Relaxed structures from a DFT study of W on Ga's site in GaP (F-43m)

They can include metastable forms, forms that only their symmetry keeps from distorting, and reference structures, such as a clean host or a free molecule. Many lattices were held, and may come from another functional.

A supercell with the defect (31 Ga, 32 P and 1 W atoms, charge +1, net moment 2 μB), relaxed in r2SCAN:
64
Lattice="0 10.9335 0 -10.9335 0 0 0 0 10.9335" pbc="T T T"
Ga -2.753 2.752 0.024
Ga -5.467 5.465 0
Ga 0 5.465 0
Ga -8.18 8.179 0.024
Ga -5.467 10.932 0
W 0 10.932 0
P -9.572 1.36 1.362
P -4.107 1.366 1.368
P -6.833 4.099 1.371
P -1.367 4.106 1.368
P -9.566 6.825 1.368
P -4.101 6.831 1.371
P -6.826 9.565 1.368
P -1.361 9.57 1.362
Ga -5.466 2.735 2.737
Ga -8.197 5.466 2.737
Ga -2.737 5.465 2.737
Ga -5.467 8.195 2.737
Ga -2.753 0.023 2.753
Ga -0.024 2.752 2.753
Ga -10.909 8.179 2.753
Ga -8.181 10.908 2.753
P -6.833 1.369 4.101
P -1.367 1.366 4.108
P -9.563 4.099 4.101
P -4.101 4.1 4.101
P -6.832 6.831 4.101
P -1.371 6.831 4.101
P -9.566 9.565 4.108
P -4.101 9.561 4.101
Ga -8.197 2.735 5.467
Ga -2.737 2.735 5.467
Ga -5.467 5.465 5.467
Ga 0 5.465 5.467
Ga -8.197 8.195 5.467
Ga -2.737 8.195 5.467
Ga -5.467 10.932 5.467
Ga 0 10.932 5.467
P -9.566 1.366 6.826
P -4.101 1.369 6.833
P -6.832 4.1 6.832
P -1.371 4.099 6.833
P -9.563 6.831 6.833
P -4.101 6.831 6.832
P -6.833 9.561 6.833
P -1.367 9.565 6.826
Ga -8.18 0.023 8.181
Ga -5.467 2.735 8.197
Ga -10.909 2.752 8.181
Ga -8.197 5.465 8.197
Ga -2.737 5.466 8.197
Ga -5.466 8.195 8.197
Ga -0.024 8.179 8.181
Ga -2.753 10.908 8.181
P -6.826 1.366 9.566
P -1.361 1.36 9.572
P -9.566 4.106 9.566
P -4.101 4.099 9.563
P -6.833 6.831 9.563
P -1.367 6.825 9.566
P -9.572 9.57 9.572
P -4.107 9.565 9.566
Ga -8.181 2.752 10.909
Ga -2.753 8.179 10.909

A supercell with the defect (107 Ga, 108 P and 1 W atoms, charge +1, net moment 2 μB), relaxed in r2SCAN:
216
Lattice="0 16.4002 0 -16.4002 0 0 0 0 16.4002" pbc="T T T"
Ga -10.923 0 0
Ga -5.478 0 0
Ga -8.2 2.736 0
Ga -2.756 2.755 0.027
Ga -5.469 5.469 0.004
Ga 0 5.477 0
Ga -13.664 8.2 0
Ga -8.2 8.2 0
Ga -2.736 8.2 0
Ga -10.931 10.931 0.004
Ga 0 10.923 0
Ga -13.645 13.645 0.027
Ga -8.2 13.664 0
P -15.038 1.362 1.364
P -9.564 1.367 1.367
P -4.111 1.368 1.369
P -12.299 4.102 1.37
P -6.835 4.102 1.367
P -1.368 4.111 1.368
P -15.033 6.836 1.367
P -9.567 6.833 1.367
P -4.102 6.835 1.367
P -12.299 9.565 1.367
P -6.833 9.568 1.367
P -1.367 9.564 1.367
P -15.032 12.289 1.369
P -9.565 12.299 1.367
P -4.1 12.3 1.371
P -12.289 15.032 1.368
P -6.836 15.033 1.367
P -1.356 15.044 1.356
Ga -8.2 0 2.736
Ga -10.928 2.733 2.733
Ga -5.475 2.74 2.74
Ga -13.667 5.472 2.733
Ga -8.201 5.469 2.735
Ga -2.74 5.475 2.74
Ga -10.932 8.199 2.735
Ga -5.469 8.201 2.735
Ga 0 8.2 2.736
Ga -13.661 10.925 2.74
Ga -8.199 10.931 2.735
Ga -2.733 10.929 2.733
Ga -10.925 13.66 2.74
Ga -5.472 13.667 2.733
Ga -2.754 0.025 2.754
Ga -0.027 2.755 2.756
Ga -16.375 13.646 2.754
Ga -13.645 16.373 2.756
P -12.299 1.37 4.102
P -6.835 1.367 4.102
P -1.369 1.368 4.111
P -15.03 4.101 4.102
P -9.567 4.1 4.1
P -4.102 4.101 4.102
P -12.3 6.833 4.1
P -6.834 6.834 4.101
P -1.367 6.835 4.102
P -15.034 9.565 4.102
P -9.566 9.566 4.101
P -4.1 9.567 4.1
P -12.299 12.299 4.102
P -6.833 12.3 4.1
P -1.371 12.3 4.1
P -15.032 15.032 4.111
P -9.565 15.033 4.102
P -4.1 15.03 4.1
Ga -5.469 0.004 5.469
Ga 0 0 5.478
Ga -13.667 2.733 5.472
Ga -8.201 2.735 5.468
Ga -2.74 2.74 5.475
Ga -10.933 5.467 5.468
Ga -5.469 5.469 5.469
Ga -0.004 5.469 5.469
Ga -13.665 8.2 5.468
Ga -8.2 8.2 5.468
Ga -2.735 8.201 5.469
Ga -16.396 10.931 5.469
Ga -10.931 10.931 5.469
Ga -5.468 10.933 5.468
Ga -13.661 13.66 5.475
Ga -8.199 13.665 5.469
Ga -2.733 13.667 5.472
Ga -10.931 16.396 5.469
P -15.033 1.367 6.836
P -9.567 1.367 6.833
P -4.102 1.367 6.835
P -12.3 4.1 6.833
P -6.834 4.101 6.834
P -1.367 4.102 6.835
P -15.033 6.833 6.833
P -9.567 6.833 6.833
P -4.101 6.834 6.834
P -12.3 9.566 6.834
P -6.834 9.567 6.834
P -1.367 9.568 6.833
P -15.034 12.299 6.835
P -9.566 12.3 6.834
P -4.1 12.3 6.833
P -12.299 15.033 6.835
P -6.833 15.033 6.833
P -1.367 15.033 6.836
Ga -13.664 0 8.2
Ga -8.2 0 8.2
Ga -2.736 0 8.2
Ga -10.932 2.735 8.2
Ga -5.468 2.735 8.201
Ga 0 2.736 8.2
Ga -13.665 5.468 8.2
Ga -8.2 5.468 8.2
Ga -2.735 5.469 8.201
Ga -10.932 8.2 8.2
Ga -5.468 8.2 8.2
Ga 0 8.2 8.2
Ga -13.665 10.932 8.201
Ga -8.2 10.932 8.2
Ga -2.735 10.931 8.199
Ga -10.932 13.665 8.201
Ga -5.469 13.665 8.199
Ga 0 13.664 8.2
P -12.299 1.367 9.565
P -6.833 1.367 9.567
P -1.367 1.367 9.564
P -15.033 4.101 9.565
P -9.566 4.101 9.566
P -4.1 4.1 9.567
P -12.3 6.834 9.566
P -6.833 6.833 9.567
P -1.367 6.833 9.567
P -15.033 9.567 9.567
P -9.567 9.567 9.567
P -4.101 9.566 9.566
P -12.3 12.3 9.567
P -6.834 12.3 9.566
P -1.367 12.299 9.565
P -15.033 15.033 9.564
P -9.567 15.034 9.567
P -4.102 15.033 9.565
Ga -10.931 0.004 10.931
Ga 0 0 10.923
Ga -13.66 2.74 10.925
Ga -8.2 2.735 10.932
Ga -2.733 2.733 10.929
Ga -16.396 5.47 10.931
Ga -10.931 5.469 10.931
Ga -5.468 5.467 10.933
Ga -13.665 8.201 10.932
Ga -8.2 8.2 10.932
Ga -2.735 8.199 10.932
Ga -10.933 10.933 10.933
Ga -5.469 10.931 10.931
Ga -0.004 10.931 10.931
Ga -13.667 13.667 10.929
Ga -8.201 13.665 10.932
Ga -2.74 13.66 10.925
Ga -5.469 16.396 10.931
P -15.032 1.368 12.289
P -9.565 1.367 12.299
P -4.101 1.37 12.299
P -12.298 4.102 12.298
P -6.833 4.1 12.3
P -1.37 4.102 12.299
P -15.033 6.835 12.299
P -9.566 6.834 12.3
P -4.1 6.833 12.3
P -12.3 9.567 12.3
P -6.834 9.566 12.3
P -1.367 9.565 12.299
P -15.03 12.299 12.299
P -9.567 12.3 12.3
P -4.102 12.299 12.299
P -12.299 15.03 12.299
P -6.835 15.033 12.299
P -1.368 15.032 12.289
Ga -13.645 0.025 13.645
Ga -16.375 2.755 13.645
Ga -0.027 13.645 13.645
Ga -2.756 16.373 13.645
Ga -8.2 0 13.664
Ga -10.925 2.74 13.66
Ga -5.472 2.733 13.667
Ga -13.66 5.475 13.66
Ga -8.2 5.468 13.665
Ga -2.733 5.472 13.667
Ga -10.932 8.201 13.665
Ga -5.468 8.2 13.665
Ga 0 8.2 13.664
Ga -13.667 10.928 13.667
Ga -8.201 10.932 13.665
Ga -2.74 10.925 13.661
Ga -10.929 13.667 13.667
Ga -5.475 13.66 13.661
P -12.289 1.368 15.032
P -6.836 1.367 15.033
P -1.364 1.362 15.039
P -15.032 4.111 15.032
P -9.565 4.101 15.033
P -4.101 4.101 15.03
P -12.299 6.835 15.033
P -6.833 6.833 15.033
P -1.367 6.836 15.033
P -15.033 9.564 15.033
P -9.567 9.567 15.033
P -4.102 9.565 15.033
P -12.299 12.299 15.03
P -6.835 12.299 15.033
P -1.369 12.289 15.032
P -15.038 15.036 15.038
P -9.564 15.033 15.033
P -4.111 15.032 15.032
W -16.395 0.005 16.396
Ga -13.645 2.755 16.376
Ga -10.931 5.47 16.396
Ga -5.469 10.931 16.396
Ga -2.754 13.646 16.375

A supercell with the defect (31 Ga, 32 P and 1 W atoms, charge +1, net moment 2 μB), relaxed in HSE06 with r2SCAN's correction to the forces for the k-mesh:
64
Lattice="0 10.9251 0 -10.9251 0 0 0 0 10.9251" pbc="T T T"
Ga -5.463 0 0
Ga -2.751 2.75 0.026
Ga -5.463 5.462 0
Ga -0.001 5.462 0.001
Ga -8.175 8.174 0.026
W -0.001 10.924 0.001
P -9.563 1.362 1.36
P -4.104 1.367 1.366
P -6.827 4.098 1.368
P -1.366 4.105 1.366
P -9.558 6.821 1.366
P -4.097 6.828 1.369
P -6.82 9.559 1.366
P -1.362 9.563 1.363
Ga -5.463 2.734 2.735
Ga -8.191 5.462 2.735
Ga -2.735 5.462 2.735
Ga -5.463 8.19 2.735
Ga -2.751 0.024 2.751
Ga -0.026 2.75 2.751
Ga -10.901 8.174 2.751
Ga -8.175 10.899 2.751
P -6.828 1.37 4.096
P -1.366 1.367 4.104
P -9.555 4.098 4.096
P -4.098 4.098 4.098
P -6.827 6.828 4.098
P -1.369 6.828 4.097
P -9.558 9.559 4.104
P -4.097 9.556 4.097
Ga -5.463 0 5.463
Ga -0.001 0 5.463
Ga -8.191 2.734 5.463
Ga -2.735 2.734 5.463
Ga -5.463 5.462 5.463
Ga 0 5.462 5.463
Ga -8.191 8.19 5.463
Ga -2.735 8.19 5.463
P -9.558 1.367 6.82
P -4.096 1.37 6.828
P -6.827 4.098 6.827
P -1.368 4.098 6.827
P -9.555 6.829 6.827
P -4.098 6.828 6.827
P -6.827 9.557 6.827
P -1.366 9.559 6.82
Ga -8.175 0.025 8.175
Ga -5.463 2.734 8.191
Ga -10.9 2.751 8.175
Ga -8.191 5.462 8.191
Ga -2.735 5.462 8.191
Ga -5.463 8.19 8.191
Ga -0.026 8.174 8.175
Ga -2.751 10.899 8.175
P -6.82 1.367 9.558
P -1.36 1.362 9.563
P -9.558 4.105 9.558
P -4.096 4.098 9.555
P -6.827 6.829 9.555
P -1.366 6.821 9.558
P -9.563 9.565 9.563
P -4.104 9.559 9.558
Ga -8.175 2.751 10.9
Ga -2.751 8.174 10.901

A supercell with the defect (31 Ga, 32 P and 1 W atoms, charge +1, net moment 2 μB), relaxed in PBEsol with r2SCAN's correction to the forces for the k-mesh:
64
Lattice="0 10.9486 0 -10.9486 0 0 0 0 10.9486" pbc="T T T"
Ga -5.475 0 0
Ga -2.752 2.753 0.023
Ga -5.476 5.473 0.001
Ga 0 5.474 0
Ga -8.196 8.196 0.023
W -0.003 10.946 0.003
P -9.597 1.352 1.349
P -4.112 1.37 1.367
P -6.843 4.106 1.374
P -1.367 4.115 1.367
P -9.579 6.837 1.367
P -4.105 6.843 1.373
P -6.834 9.582 1.367
P -1.352 9.597 1.352
Ga -5.474 2.738 2.742
Ga -8.21 5.474 2.742
Ga -2.741 5.472 2.741
Ga -5.477 8.208 2.741
Ga -2.756 0.025 2.756
Ga -0.023 2.753 2.752
Ga -10.924 8.193 2.756
Ga -8.196 10.926 2.752
P -6.843 1.373 4.105
P -1.367 1.37 4.112
P -9.576 4.106 4.105
P -4.106 4.107 4.106
P -6.842 6.842 4.106
P -1.373 6.843 4.105
P -9.579 9.581 4.112
P -4.105 9.576 4.105
Ga -5.476 -0.001 5.476
Ga 0 0 5.475
Ga -8.209 2.74 5.475
Ga -2.742 2.738 5.474
Ga -5.475 5.474 5.475
Ga -0.001 5.473 5.476
Ga -8.21 8.207 5.474
Ga -2.741 8.208 5.477
P -9.579 1.37 6.834
P -4.105 1.373 6.843
P -6.841 4.108 6.841
P -1.374 4.106 6.843
P -9.576 6.844 6.843
P -4.106 6.842 6.842
P -6.843 9.575 6.843
P -1.367 9.582 6.834
Ga -8.195 0.023 8.195
Ga -5.475 2.74 8.209
Ga -10.926 2.753 8.196
Ga -8.209 5.473 8.209
Ga -2.742 5.474 8.21
Ga -5.474 8.207 8.21
Ga -0.023 8.196 8.196
Ga -2.752 10.926 8.196
P -6.834 1.37 9.579
P -1.349 1.352 9.597
P -9.579 4.115 9.579
P -4.105 4.106 9.576
P -6.843 6.844 9.576
P -1.367 6.837 9.579
P -9.597 9.6 9.597
P -4.112 9.581 9.579
Ga -8.196 2.753 10.926
Ga -2.756 8.193 10.924
